Computed properties of In2B4Sb3P3 (Amm2)

In2B4Sb3P3 was derived from Al2B4N3P3 (Amm2; itself made from BN by substitution) by replacing Al by In, then replacing N by Sb.

Structure relaxed by PBE+D3(BJ) in the program VASP.

Computing times, on virtual CPUs of a shared server
Method | k-points | One run
PBE+D3(BJ) (VASP) | 8×8×4 | 3 min on 4 CPUs
r2SCAN+rVV10 (VASP) | 8×8×4 | 8.6 min on 4 CPUs
One run is the wall time to compute the 12-atom cell from scratch, at fixed geometry with those k-points, plus any analysis of its bands, orbitals and charges, which differs between methods.

An atom moved by 1.4 Å as the cell relaxed, so its bonds may not be those that it was built with. The cell's proportions changed by 69% as it relaxed. A machine-learned potential finds that this structure, once disturbed, distorts and gains at least 127 meV per atom. The density of states is a broadened average over interpolated bands, and can be 20% or more from the value at the Fermi level itself. The formation energy's elemental references include orthorhombic P.

{"space_group": "Amm2 (No. 38)", "abc_angstrom": [5.84, 3.257, 25.329], "angles": [90, 90, 90], "sites": [["B", "2b", 0.5, 0, 0.0483], ["B", "2a", 0, 0, 0.8866], ["B", "2b", 0.5, 0, 0.4395], ["B", "2a", 0, 0, 0.2753], ["Sb", "2b", 0.5, 0, 0.6023], ["Sb", "2a", 0, 0, 0.9755], ["Sb", "2b", 0.5, 0, 0.3516], ["In", "2b", 0.5, 0, 0.7299], ["In", "2a", 0, 0, 0.6282], ["P", "2a", 0, 0, 0.3493], ["P", "2a", 0, 0, 0.7371], ["P", "2b", 0.5, 0, 0.9762]]}

Method | Formation energy (eV/atom) | Volume per atom (Å³) | Density of states within 0.4 eV of E_F (states/eV per atom)
PBE+D3(BJ) | 0.310 | 20.07 | 0.39

It has no band gap in PBE+D3(BJ), and the states at the Fermi level are mainly B p and Sb p.

In PBE+D3(BJ) it is unstable against its elements.